Relaxed structures: HgSiNP

In HgSiNP, every Si atom was replaced by Ge or Sn. Each began in the structure of HgSiNP, and the atoms and the lattice relaxed within its symmetry.

HgGeNP (P-6m2), held on the lattice of HgSiNP, relaxed in rev-vdW-DF2 (VASP):
{"group": "P-6m2", "cell": {"a": 3.796, "c": 6.296}, "sites": [["Ge", "1a", 0, 0, 0], ["Hg", "1d", "1/3", "2/3", 0.5], ["N", "1f", "2/3", "1/3", 0.5], ["P", "1c", "1/3", "2/3", 0]]}
